Relaxed structures: CdMg4O5

Biaxial strain was applied to CdMg4O5 in the (001) plane. Positive strain is tensile. Indices refer to the conventional cell of the ordered crystal (I-4m2). The atoms and the rest of the lattice relaxed, so that the only stress is the imposed one.

CdMg4O5 (I-4m2), relaxed in PBEsol (VASP):
{"group": "I-4m2", "cell": {"a": 3.298, "c": 23.374}, "sites": [["Cd", "2a", 0, 0, 0], ["Mg", "4e", 0, 0, 0.2027], ["Mg", "4e", 0, 0, 0.3922], ["O", "2c", 0, 0.5, 0.25], ["O", "4f", 0, 0.5, 0.0615], ["O", "4f", 0, 0.5, 0.6553]]}

CdMg4O5 (I-4m2), relaxed in SCAN (VASP):
{"group": "I-4m2", "cell": {"a": 3.279, "c": 23.369}, "sites": [["Cd", "2a", 0, 0, 0], ["Mg", "4e", 0, 0, 0.2028], ["Mg", "4e", 0, 0, 0.3916], ["O", "2c", 0, 0.5, 0.25], ["O", "4f", 0, 0.5, 0.0621], ["O", "4f", 0, 0.5, 0.6557]]}

CdMg4O5 (I-4m2), -0.8% biaxial strain in the (001) plane, relaxed in PBEsol (VASP):
{"group": "I-4m2", "cell": {"a": 3.272, "c": 23.664}, "sites": [["Cd", "2a", 0, 0, 0], ["Mg", "4e", 0, 0, 0.2026], ["Mg", "4e", 0, 0, 0.3924], ["O", "2c", 0, 0.5, 0.25], ["O", "4f", 0, 0.5, 0.0613], ["O", "4f", 0, 0.5, 0.6552]]}

CdMg4O5 (I-4m2), -0.8% biaxial strain in the (001) plane, relaxed in SCAN (VASP):
{"group": "I-4m2", "cell": {"a": 3.252, "c": 23.652}, "sites": [["Cd", "2a", 0, 0, 0], ["Mg", "4e", 0, 0, 0.2028], ["Mg", "4e", 0, 0, 0.3918], ["O", "2c", 0, 0.5, 0.25], ["O", "4f", 0, 0.5, 0.0619], ["O", "4f", 0, 0.5, 0.6555]]}

CdMg4O5 (I-4m2), -1.6% biaxial strain in the (001) plane, relaxed in PBEsol (VASP):
{"group": "I-4m2", "cell": {"a": 3.245, "c": 23.94}, "sites": [["Cd", "2a", 0, 0, 0], ["Mg", "4e", 0, 0, 0.2025], ["Mg", "4e", 0, 0, 0.3926], ["O", "2c", 0, 0.5, 0.25], ["O", "4f", 0, 0.5, 0.0611], ["O", "4f", 0, 0.5, 0.6551]]}

CdMg4O5 (I-4m2), -1.6% biaxial strain in the (001) plane, relaxed in SCAN (VASP):
{"group": "I-4m2", "cell": {"a": 3.226, "c": 23.92}, "sites": [["Cd", "2a", 0, 0, 0], ["Mg", "4e", 0, 0, 0.2027], ["Mg", "4e", 0, 0, 0.392], ["O", "2c", 0, 0.5, 0.25], ["O", "4f", 0, 0.5, 0.0617], ["O", "4f", 0, 0.5, 0.6554]]}

CdMg4O5 (I-4m2), -2.4% biaxial strain in the (001) plane, relaxed in PBEsol (VASP):
{"group": "I-4m2", "cell": {"a": 3.219, "c": 24.204}, "sites": [["Cd", "2a", 0, 0, 0], ["Mg", "4e", 0, 0, 0.2025], ["Mg", "4e", 0, 0, 0.3927], ["O", "2c", 0, 0.5, 0.25], ["O", "4f", 0, 0.5, 0.0609], ["O", "4f", 0, 0.5, 0.655]]}

CdMg4O5 (I-4m2), -2.4% biaxial strain in the (001) plane, relaxed in SCAN (VASP):
{"group": "I-4m2", "cell": {"a": 3.2, "c": 24.172}, "sites": [["Cd", "2a", 0, 0, 0], ["Mg", "4e", 0, 0, 0.2027], ["Mg", "4e", 0, 0, 0.3921], ["O", "2c", 0, 0.5, 0.25], ["O", "4f", 0, 0.5, 0.0616], ["O", "4f", 0, 0.5, 0.6553]]}

CdMg4O5 (I-4m2), -2.4% biaxial strain in the (001) plane, other dimensions held, relaxed in PBEsol (VASP):
{"group": "I-4m2", "cell": {"a": 3.219, "c": 23.374}, "sites": [["Cd", "2a", 0, 0, 0], ["Mg", "4e", 0, 0, 0.2027], ["Mg", "4e", 0, 0, 0.3922], ["O", "2c", 0, 0.5, 0.25], ["O", "4f", 0, 0.5, 0.0616], ["O", "4f", 0, 0.5, 0.6553]]}

CdMg4O5 (I-4m2), -2.4% biaxial strain in the (001) plane, other dimensions held, relaxed in SCAN (VASP):
{"group": "I-4m2", "cell": {"a": 3.2, "c": 23.368}, "sites": [["Cd", "2a", 0, 0, 0], ["Mg", "4e", 0, 0, 0.2028], ["Mg", "4e", 0, 0, 0.3916], ["O", "2c", 0, 0.5, 0.25], ["O", "4f", 0, 0.5, 0.0622], ["O", "4f", 0, 0.5, 0.6557]]}
